Relaxed structures: In6AsSb5

In In6AsSb5, one As atom in 4 was replaced by Si, Se or Sn. All runs used one cell of 48 atoms, in which the atoms and the lattice relaxed.

In6AsSb5 (C2), relaxed in r2SCAN:
{"group": "C2", "cell": {"a": 6.472, "b": 19.475, "c": 6.491, "beta": 90.11}, "sites": [["As", "2a", 0, 0.5001, 0], ["In", "4c", 0.2411, 0.4204, 0.2383], ["In", "4c", 0.2411, 0.5794, 0.7616], ["In", "4c", 0.25, 0.2499, 0.7439], ["Sb", "2a", 0, 0.1661, 0], ["Sb", "2a", 0, 0.8341, 0], ["Sb", "2b", 0, 0.0001, 0.5], ["Sb", "2b", 0, 0.3366, 0.5], ["Sb", "2b", 0, 0.6637, 0.5]]}

In6AsSb5 (C2), relaxed in PBEsol:
{"group": "C2", "cell": {"a": 6.426, "b": 19.394, "c": 6.456, "beta": 90.16}, "sites": [["As", "2a", 0, 0.5002, 0], ["In", "4c", 0.2413, 0.5793, 0.7618], ["In", "4c", 0.2413, 0.4203, 0.2382], ["In", "4c", 0.2499, 0.2498, 0.7435], ["Sb", "2a", 0, 0.1663, 0], ["Sb", "2a", 0, 0.834, 0], ["Sb", "2b", 0, 0.0002, 0.5], ["Sb", "2b", 0, 0.3368, 0.5], ["Sb", "2b", 0, 0.6636, 0.5]]}

In6AsSb5 (C2), relaxed in r2SCAN+rVV10:
{"group": "C2", "cell": {"a": 6.44, "b": 19.346, "c": 6.45, "beta": 90.06}, "sites": [["As", "2a", 0, 0.5001, 0], ["In", "4c", 0.2412, 0.4204, 0.2381], ["In", "4c", 0.2412, 0.5794, 0.7619], ["In", "4c", 0.25, 0.2499, 0.7433], ["Sb", "2a", 0, 0.1662, 0], ["Sb", "2a", 0, 0.8339, 0], ["Sb", "2b", 0, 0.0001, 0.5], ["Sb", "2b", 0, 0.3367, 0.5], ["Sb", "2b", 0, 0.6634, 0.5]]}

In6AsSb5 (C2), relaxed in HSE06:
{"group": "C2", "cell": {"a": 6.456, "b": 19.352, "c": 6.461, "beta": 90.03}, "sites": [["As", "2a", 0, 0.5002, 0], ["In", "4c", 0.2409, 0.4202, 0.2388], ["In", "4c", 0.2418, 0.5797, 0.761], ["In", "4c", 0.2497, 0.75, 0.2563], ["Sb", "2a", 0, 0.1662, 0], ["Sb", "2a", 0, 0.8341, 0], ["Sb", "2b", 0, 0.3363, 0.5], ["Sb", "2b", 0, 0.6635, 0.5], ["Sb", "2b", 0, 0.9998, 0.5]]}

Si substituting for As in In6AsSb5 (C2), 1 in 4, relaxed in r2SCAN:
48
Lattice="3.241 -9.7029 6.4739 3.241 9.7029 6.4739 -12.9546 0 -0.0046" pbc="T T T"
As -3.239 0.001 -0.001
In -8.198 -1.493 1.494
In -1.665 -1.537 1.544
In -11.231 1.49 1.493
In -4.813 1.544 1.542
Sb -9.689 -3.175 3.23
Sb -3.235 -3.173 3.237
Sb -6.475 -0.026 3.23
Sb -0.001 0.025 3.235
Sb -9.736 3.169 3.227
Sb -3.245 3.175 3.24
In -8.099 -4.874 4.816
In -1.607 -4.848 4.817
In -4.859 4.873 4.816
In 1.617 4.853 4.819
In -4.795 -1.541 4.94
In 1.679 -1.542 4.907
In -1.69 1.537 4.939
In -8.143 1.551 4.906
Sb -3.238 -6.492 6.445
As -9.707 -0.001 6.448
Sb 3.242 -6.492 6.501
Sb -6.475 -3.234 6.47
Sb 0.002 -3.208 6.473
As -3.243 -0.001 6.493
Sb -6.475 3.226 6.47
Sb 0.002 3.212 6.473
Sb -9.713 6.489 6.451
Sb -3.237 6.489 6.49
Si -6.475 9.699 6.47
In -8.155 -1.541 8.001
In -1.675 -1.542 8.039
In 1.695 1.537 8.007
In -4.807 1.551 8.035
In -4.851 -4.874 8.124
In 1.612 -4.848 8.128
In -8.092 4.873 8.125
In -1.613 4.853 8.126
Sb -3.261 -3.175 9.711
Sb 3.239 -3.173 9.708
Sb -6.475 -0.026 9.711
Sb 0.006 0.025 9.711
Sb -3.214 3.169 9.714
Sb 3.25 3.175 9.705
In -4.753 -1.493 11.447
In 1.67 -1.537 11.401
In -1.719 1.49 11.448
In 4.818 1.544 11.403

Si substituting for As in In6AsSb5 (C2), 1 in 4, relaxed in PBEsol:
48
Lattice="3.2313 -9.6455 6.4447 3.2313 9.6455 6.4447 -12.9097 0 -0.0077" pbc="T T T"
As -3.227 0.001 -0.002
In -8.162 -1.483 1.488
In -1.659 -1.528 1.535
In -11.197 1.481 1.485
In -4.797 1.536 1.533
Sb -9.653 -3.154 3.213
Sb -3.223 -3.154 3.222
Sb -6.45 -0.027 3.214
Sb -0.002 0.025 3.219
Sb -9.701 3.145 3.209
Sb -3.235 3.156 3.226
In -8.066 -4.847 4.793
In -1.596 -4.819 4.792
In -4.844 4.847 4.793
In 1.609 4.824 4.795
In -4.775 -1.532 4.919
In 1.675 -1.532 4.885
In -8.112 1.542 4.883
In -1.687 1.529 4.918
Sb -3.225 -6.452 6.412
Sb -6.451 -3.216 6.439
Sb 0.004 -3.188 6.443
As -9.672 -0.002 6.414
Sb -6.451 3.207 6.439
Sb 0.004 3.192 6.443
Sb -9.677 6.449 6.417
Si -6.451 9.64 6.439
Sb 3.233 -6.452 6.473
As -3.23 -0.002 6.464
Sb -3.225 6.449 6.461
In -8.127 -1.532 7.958
In -1.667 -1.532 8.001
In -4.79 1.542 7.995
In 1.695 1.529 7.968
In -4.836 -4.847 8.085
In 1.604 -4.819 8.093
In -8.058 4.847 8.085
In -1.601 4.824 8.09
Sb -3.249 -3.154 9.665
Sb 3.231 -3.154 9.663
Sb -6.452 -0.027 9.664
Sb 0.01 0.025 9.666
Sb -3.201 3.145 9.669
Sb 3.243 3.156 9.66
In -4.74 -1.483 11.39
In 1.666 -1.528 11.35
In -1.705 1.481 11.393
In 4.805 1.536 11.352

Si substituting for As in In6AsSb5 (C2), 1 in 4, relaxed in r2SCAN+rVV10:
48
Lattice="3.2254 -9.6508 6.4407 3.2254 9.6508 6.4407 -12.8913 0 -0.0051" pbc="T T T"
As -3.223 0.002 -0.001
In -8.155 -1.486 1.486
In -1.657 -1.528 1.535
In -11.178 1.482 1.484
In -4.79 1.536 1.533
Sb -9.64 -3.157 3.214
Sb -3.218 -3.153 3.221
Sb -6.441 -0.027 3.214
Sb -0.002 0.026 3.219
Sb -9.689 3.149 3.21
Sb -3.23 3.156 3.225
In -8.059 -4.85 4.791
In -1.597 -4.821 4.789
In -4.835 4.849 4.79
In 1.608 4.827 4.792
In -4.771 -1.533 4.918
In 1.671 -1.533 4.882
In -8.101 1.543 4.881
In -1.684 1.528 4.917
Sb -3.22 -6.455 6.409
Sb -6.443 -3.22 6.437
Sb 0.003 -3.19 6.439
As -9.658 -0.001 6.412
Sb -6.443 3.211 6.437
Sb 0.003 3.196 6.439
Sb -9.666 6.453 6.417
Si -6.443 9.646 6.437
Sb 3.225 -6.455 6.47
As -3.228 -0.001 6.462
Sb -3.22 6.453 6.457
In -8.115 -1.533 7.956
In -1.666 -1.533 7.997
In -4.785 1.543 7.993
In 1.689 1.528 7.962
In -4.827 -4.85 8.083
In 1.602 -4.821 8.09
In -8.051 4.849 8.084
In -1.603 4.827 8.087
Sb -3.246 -3.157 9.66
Sb 3.223 -3.153 9.658
Sb -6.445 -0.027 9.66
Sb 0.007 0.026 9.66
Sb -3.197 3.149 9.664
Sb 3.236 3.156 9.654
In 1.662 -1.528 11.344
In 4.795 1.536 11.346
In -4.731 -1.486 11.388
In -1.709 1.482 11.389

Si substituting for As in In6AsSb5 (C2), 1 in 4, relaxed in HSE06:
48
Lattice="3.2381 -9.717 6.4675 3.2381 9.717 6.4675 -12.9094 0 -0.0216" pbc="T T T"
In -8.166 -1.493 1.484
In -1.657 -1.537 1.541
In -11.189 1.502 1.476
In -4.795 1.551 1.536
Sb -9.652 -3.186 3.212
Sb -3.22 -3.184 3.227
Sb -6.448 -0.028 3.218
Sb 0.004 0.021 3.227
Sb -9.698 3.172 3.209
Sb -3.229 3.178 3.23
In -8.066 -4.877 4.798
In -1.595 -4.851 4.808
In -4.835 4.884 4.804
In 1.619 4.864 4.816
In -4.774 -1.542 4.924
In 1.678 -1.542 4.899
In -1.676 1.543 4.925
In -8.108 1.558 4.887
Sb -3.217 -6.505 6.431
As -9.666 -0.005 6.426
Sb -9.671 6.495 6.428
Sb 3.238 -6.505 6.493
Sb -6.444 -3.244 6.451
Sb 0.011 -3.216 6.462
As -3.222 -0.005 6.476
Sb -6.444 3.226 6.451
Sb 0.011 3.212 6.462
Sb -3.217 6.495 6.475
Si -6.444 9.709 6.451
As 0.011 9.715 6.462
In -8.114 -1.542 7.979
In -1.656 -1.542 8.026
In 1.698 1.543 7.999
In -4.78 1.558 8.016
In -4.822 -4.877 8.105
In 1.617 -4.851 8.116
In -8.053 4.884 8.098
In -1.597 4.864 8.108
Sb -3.236 -3.186 9.69
Sb 3.241 -3.184 9.697
Sb -6.44 -0.028 9.685
Sb 0.017 0.021 9.697
Sb -3.19 3.172 9.693
Sb 3.25 3.178 9.694
In -4.721 -1.493 11.419
In 1.678 -1.537 11.383
In -1.699 1.502 11.426
In 4.816 1.551 11.388

Se substituting for As in In6AsSb5 (C2), 1 in 4, relaxed in r2SCAN:
48
Lattice="3.249 -9.7469 6.5018 3.249 9.7469 6.5018 -12.9989 0 0.0015" pbc="T T T"
Se -9.749 -0.001 0.001
In -4.803 1.552 1.547
In -8.114 -1.614 1.614
In -1.696 -1.55 1.552
In -11.385 1.613 1.616
Sb -3.244 3.187 3.249
Sb -9.773 -3.192 3.259
Sb -3.255 -3.193 3.251
Sb -6.49 0.023 3.257
Sb -0.01 -0.023 3.262
Sb -9.727 3.195 3.26
In -8.117 -4.853 4.841
In -1.624 -4.868 4.835
In -4.879 4.854 4.838
In 1.622 4.87 4.837
In -4.814 -1.549 4.947
In 1.684 -1.544 4.971
In -8.189 1.54 4.967
In -1.681 1.555 4.952
Sb -9.759 -6.497 6.482
Sb -3.242 -6.497 6.524
Sb -6.5 -3.221 6.503
Sb -0.001 -3.237 6.502
As -3.249 -0.001 6.492
As 3.248 -0.001 6.513
Sb -6.5 3.224 6.503
Sb -0.001 3.236 6.502
Sb -3.243 6.499 6.48
Sb 3.241 6.499 6.524
As -0.001 9.744 6.502
In -1.686 -1.544 8.034
In -4.812 1.54 8.039
In -8.186 -1.549 8.059
In 1.679 1.555 8.052
In -4.883 -4.853 8.165
In 1.622 -4.868 8.17
In -8.121 4.854 8.168
In -1.624 4.87 8.168
Sb -3.227 -3.192 9.747
Sb -6.511 0.023 9.749
Sb 0.009 -0.023 9.743
Sb -3.273 3.195 9.746
Sb 3.253 -3.193 9.753
Sb 3.242 3.187 9.755
In -4.887 -1.614 11.391
In -1.615 1.613 11.39
In 1.695 -1.55 11.453
In 4.801 1.552 11.457

Se substituting for As in In6AsSb5 (C2), 1 in 4, relaxed in PBEsol:
48
Lattice="3.2338 -9.697 6.4678 3.2338 9.697 6.4678 -12.919 0 -0.0081" pbc="T T T"
Se -9.689 0.001 -0.006
In -1.683 -1.544 1.539
In -4.772 1.543 1.536
In -8.065 -1.6 1.596
In -11.312 1.608 1.593
Sb -9.715 -3.173 3.232
Sb -3.232 -3.176 3.231
Sb -6.451 0.025 3.237
Sb -0.004 -0.027 3.239
Sb -9.662 3.175 3.236
Sb -3.22 3.166 3.227
In -8.062 -4.821 4.802
In -1.615 -4.846 4.805
In -4.845 4.827 4.804
In 1.617 4.847 4.806
In -4.783 -1.54 4.913
In 1.674 -1.536 4.948
In -8.138 1.532 4.94
In -1.659 1.55 4.918
Sb -9.693 -6.462 6.43
As -3.219 -0.002 6.445
Sb -3.22 6.459 6.441
Sb -3.218 -6.462 6.493
Sb -6.455 -3.204 6.462
Sb 0.004 -3.232 6.466
As 3.227 -0.002 6.486
Sb -6.455 3.208 6.462
Sb 0.004 3.223 6.466
Sb 3.228 6.459 6.49
As 0.004 9.691 6.466
In -8.128 -1.54 8.01
In -1.666 -1.536 7.983
In -4.773 1.532 7.983
In 1.667 1.55 8.013
In -4.849 -4.821 8.121
In 1.623 -4.846 8.127
In -8.066 4.827 8.119
In -1.609 4.847 8.125
Sb -3.196 -3.173 9.692
Sb 3.24 -3.176 9.701
Sb -6.46 0.025 9.687
Sb 0.012 -0.027 9.693
Sb -3.249 3.175 9.688
Sb 3.228 3.166 9.705
In -4.846 -1.6 11.328
In -1.599 1.608 11.33
In 1.691 -1.544 11.393
In 4.78 1.543 11.396

Se substituting for As in In6AsSb5 (C2), 1 in 4, relaxed in r2SCAN+rVV10:
48
Lattice="3.2307 -9.6947 6.4667 3.2307 9.6947 6.4667 -12.9311 0 0.0042" pbc="T T T"
In -1.688 -1.542 1.543
In -4.778 1.544 1.537
In -8.073 -1.603 1.602
In -11.325 1.599 1.606
Sb -9.723 -3.171 3.242
Sb -3.24 -3.174 3.234
Sb -6.456 0.023 3.239
Sb -0.011 -0.023 3.246
Sb -9.677 3.175 3.244
Sb -3.227 3.167 3.232
In -8.076 -4.826 4.814
In -1.617 -4.842 4.808
In -4.854 4.827 4.81
In 1.615 4.842 4.808
In -4.791 -1.54 4.922
In 1.675 -1.535 4.946
In -8.145 1.53 4.943
In -1.672 1.545 4.929
Sb -9.708 -6.46 6.449
Sb -3.227 6.463 6.446
Sb -3.227 -6.46 6.49
Sb -6.468 -3.204 6.47
Sb -0.002 -3.22 6.468
As -3.235 0 6.459
As 3.231 0 6.477
Sb -6.468 3.209 6.47
Sb -0.002 3.221 6.468
Sb 3.223 6.463 6.49
Se -6.468 9.693 6.47
As -0.002 9.692 6.468
In -8.144 -1.54 8.017
In -1.679 -1.535 7.99
In -4.79 1.53 7.997
In 1.668 1.545 8.007
In -4.859 -4.826 8.126
In 1.613 -4.842 8.128
In -8.081 4.827 8.13
In -1.619 4.842 8.127
Sb -3.212 -3.171 9.698
Sb 3.235 -3.174 9.701
Sb -6.479 0.023 9.701
Sb 0.007 -0.023 9.69
Sb -3.259 3.175 9.696
Sb 3.222 3.167 9.703
In -4.862 -1.603 11.337
In -1.61 1.599 11.334
In 1.684 -1.542 11.393
In 4.774 1.544 11.398

Se substituting for As in In6AsSb5 (C2), 1 in 4, relaxed in HSE06:
48
Lattice="3.2475 -9.7089 6.4833 3.2475 9.7089 6.4833 -12.9658 0 -0.0121" pbc="T T T"
Se -9.724 0.001 -0.009
In -1.691 -1.546 1.546
In -4.791 1.55 1.541
In -8.087 -1.613 1.607
In -11.361 1.617 1.606
Sb -9.746 -3.185 3.238
Sb -3.242 -3.184 3.237
Sb -6.47 0.02 3.24
Sb -0.006 -0.028 3.25
Sb -9.698 3.183 3.241
Sb -3.232 3.173 3.234
In -8.09 -4.832 4.817
In -1.613 -4.847 4.816
In -4.861 4.835 4.816
In 1.622 4.854 4.822
In -4.797 -1.546 4.923
In -8.161 1.538 4.94
In -1.668 1.555 4.929
In 1.685 -1.539 4.954
Sb -9.728 -6.472 6.448
Sb -3.225 -6.472 6.5
Sb -6.477 -3.209 6.474
Sb 0.006 -3.227 6.48
As -3.233 -0.001 6.465
As 3.245 -0.001 6.496
Sb -6.477 3.21 6.474
Sb 0.006 3.222 6.48
Sb -3.227 6.47 6.453
Sb 3.24 6.47 6.507
As 0.006 9.706 6.48
In -8.157 -1.546 8.025
In -1.673 -1.539 8.006
In -4.793 1.538 8.008
In 1.68 1.555 8.031
In -4.864 -4.832 8.131
In 1.625 -4.847 8.145
In -8.093 4.835 8.132
In -1.609 4.854 8.139
Sb -3.208 -3.185 9.71
Sb 3.254 -3.184 9.724
Sb -6.484 0.02 9.708
Sb 0.018 -0.028 9.711
Sb -3.256 3.183 9.708
Sb 3.244 3.173 9.726
In -4.867 -1.613 11.342
In -1.592 1.617 11.342
In 1.703 -1.546 11.415
In 4.803 1.55 11.42

Sn substituting for As in In6AsSb5 (C2), 1 in 4, relaxed in r2SCAN:
48
Lattice="3.2521 -9.7386 6.4964 3.2521 9.7386 6.4964 -12.9982 0 -0.005" pbc="T T T"
As -3.25 0.002 -0.001
In -4.817 1.553 1.545
In -8.115 -1.597 1.599
In -1.684 -1.536 1.557
In -11.376 1.583 1.609
Sb -9.725 -3.22 3.271
Sb -3.247 -3.186 3.252
Sb -6.451 -0.018 3.27
Sb -0.046 0.017 3.288
Sb -9.76 3.212 3.264
Sb -3.258 3.189 3.258
In -1.584 -4.841 4.825
In -4.88 4.887 4.836
In -8.127 -4.911 4.863
In 1.689 -1.542 4.919
In -8.158 1.56 4.913
In 1.599 4.869 4.852
In -4.794 -1.553 4.979
In -1.729 1.54 4.983
As -9.726 -0.002 6.441
Sb -3.203 -6.494 6.455
Sb 3.208 -6.494 6.535
Sb -6.497 -3.249 6.493
Sb 0.003 -3.192 6.495
As -3.268 -0.002 6.544
Sb -6.497 3.237 6.493
Sb 0.003 3.2 6.495
Sb -3.212 6.491 6.489
Sb 3.217 6.491 6.502
Sn -6.497 9.734 6.493
In -8.199 -1.553 8.007
In 1.734 1.54 8.007
In -4.866 -4.911 8.123
In -1.684 -1.542 8.071
In -4.835 1.56 8.072
In -8.113 4.887 8.149
In -1.594 4.869 8.138
In 1.589 -4.841 8.165
Sb -3.268 -3.22 9.714
Sb 3.252 -3.186 9.739
Sb -6.542 -0.018 9.716
Sb 0.051 0.017 9.702
Sb -3.233 3.212 9.721
Sb 3.263 3.189 9.732
In -4.878 -1.597 11.386
In 1.689 -1.536 11.433
In -1.617 1.583 11.376
In 4.822 1.553 11.445

Sn substituting for As in In6AsSb5 (C2), 1 in 4, relaxed in PBEsol:
48
Lattice="3.2429 -9.6806 6.4665 3.2429 9.6806 6.4665 -12.955 0 -0.0083" pbc="T T T"
As -3.239 0.002 -0.002
In -1.68 -1.528 1.548
In -4.8 1.545 1.536
In -8.075 -1.584 1.594
In -11.347 1.573 1.6
Sb -3.238 -3.168 3.236
Sb -9.724 3.187 3.244
Sb -3.248 3.172 3.242
Sb -9.69 -3.195 3.251
Sb -6.423 -0.017 3.255
Sb -0.05 0.016 3.273
In -8.096 -4.88 4.836
In -1.575 -4.811 4.8
In 1.594 4.836 4.827
In -4.867 4.861 4.813
In 1.683 -1.531 4.895
In -8.127 1.55 4.889
In -4.774 -1.545 4.959
In -1.729 1.533 4.962
Sb -3.191 -6.453 6.426
As -9.691 -0.002 6.405
Sb 3.199 -6.453 6.503
Sb -6.473 -3.231 6.46
Sb 0.004 -3.173 6.464
As -3.255 -0.002 6.516
Sb -6.473 3.218 6.46
Sb 0.004 3.178 6.464
Sb -3.2 6.449 6.457
Sb 3.208 6.449 6.471
Sn -6.473 9.672 6.46
In -8.173 -1.545 7.962
In -1.675 -1.531 8.034
In -4.82 1.55 8.031
In 1.737 1.533 7.967
In -4.851 -4.88 8.084
In 1.584 -4.811 8.129
In -1.585 4.836 8.102
In -8.08 4.861 8.108
Sb -3.256 -3.195 9.67
Sb 3.246 -3.168 9.693
Sb -6.524 -0.017 9.665
Sb 0.059 0.016 9.656
Sb -3.222 3.187 9.677
Sb 3.257 3.172 9.686
In -4.871 -1.584 11.326
In -1.6 1.573 11.32
In 1.688 -1.528 11.381
In 4.808 1.545 11.393

Sn substituting for As in In6AsSb5 (C2), 1 in 4, relaxed in r2SCAN+rVV10:
48
Lattice="3.2355 -9.6892 6.4627 3.2355 9.6892 6.4627 -12.9312 0 -0.0054" pbc="T T T"
In -1.675 -1.527 1.547
In -4.792 1.546 1.535
In -8.072 -1.589 1.59
In -11.32 1.574 1.598
Sb -3.232 -3.167 3.233
Sb -9.71 3.193 3.246
Sb -3.242 3.171 3.242
Sb -9.672 -3.202 3.255
Sb -6.415 -0.019 3.252
Sb -0.048 0.018 3.272
In -8.085 -4.889 4.837
In -1.574 -4.814 4.795
In 1.592 4.843 4.826
In -4.857 4.864 4.809
In 1.681 -1.533 4.892
In -8.114 1.552 4.886
In -4.768 -1.545 4.956
In -1.723 1.532 4.961
Sb -3.185 -6.459 6.419
As -9.674 -0.002 6.403
As 0.003 -9.687 6.461
Sb 3.19 -6.459 6.503
Sb -6.463 -3.235 6.459
Sb 0.003 -3.175 6.461
As -3.252 -0.002 6.514
Sb -6.463 3.222 6.459
Sb 0.003 3.183 6.461
Sb -3.195 6.457 6.453
Sb 3.201 6.457 6.469
Sn -6.463 9.683 6.459
In -8.158 -1.545 7.961
In -1.675 -1.533 8.031
In 1.729 1.532 7.962
In -4.812 1.552 8.032
In -4.841 -4.889 8.08
In 1.58 -4.814 8.127
In -1.587 4.843 8.097
In -8.069 4.864 8.108
Sb -3.254 -3.202 9.662
Sb 3.237 -3.167 9.689
Sb -6.51 -0.019 9.665
Sb 0.053 0.018 9.651
Sb -3.216 3.193 9.671
Sb 3.248 3.171 9.681
In -4.854 -1.589 11.327
In -1.606 1.574 11.319
In 1.68 -1.527 11.376
In 4.798 1.546 11.388

Sn substituting for As in In6AsSb5 (C2), 1 in 4, relaxed in HSE06:
48
Lattice="3.2388 -9.7123 6.4747 3.2388 9.7123 6.4747 -12.9496 0 -0.0028" pbc="T T T"
As -3.237 0.001 -0.001
In -4.8 1.553 1.544
In -8.088 -1.59 1.595
In -1.676 -1.536 1.557
In -11.333 1.58 1.605
Sb -3.238 -3.18 3.241
Sb -3.245 3.182 3.249
Sb -9.687 -3.212 3.263
Sb -6.427 -0.018 3.261
Sb -0.047 0.017 3.278
Sb -9.725 3.205 3.255
In -8.101 -4.898 4.847
In -1.581 -4.828 4.81
In -4.863 4.875 4.82
In 1.598 4.856 4.839
In 1.68 -1.542 4.9
In -8.127 1.56 4.894
In -4.78 -1.552 4.96
In -1.72 1.537 4.966
Sb -3.191 -6.478 6.434
As -9.689 -0.002 6.421
Sb 3.194 -6.478 6.514
Sb -6.473 -3.244 6.473
Sb 0.001 -3.185 6.474
As -3.257 -0.002 6.525
Sb -6.473 3.23 6.473
Sb 0.001 3.193 6.474
Sb -3.202 6.476 6.467
Sb 3.205 6.476 6.481
Sn -6.473 9.709 6.473
In -8.167 -1.552 7.985
In -1.677 -1.542 8.048
In 1.723 1.537 7.982
In -4.846 -4.898 8.098
In 1.584 -4.828 8.138
In -4.819 1.56 8.051
In -8.084 4.875 8.125
In -1.595 4.856 8.109
Sb -3.259 -3.212 9.682
Sb 3.241 -3.18 9.708
Sb -6.52 -0.018 9.684
Sb 0.049 0.017 9.67
Sb -3.221 3.205 9.691
Sb 3.248 3.182 9.699
In -1.613 1.58 11.34
In -4.858 -1.59 11.35
In 1.679 -1.536 11.391
In 4.803 1.553 11.404
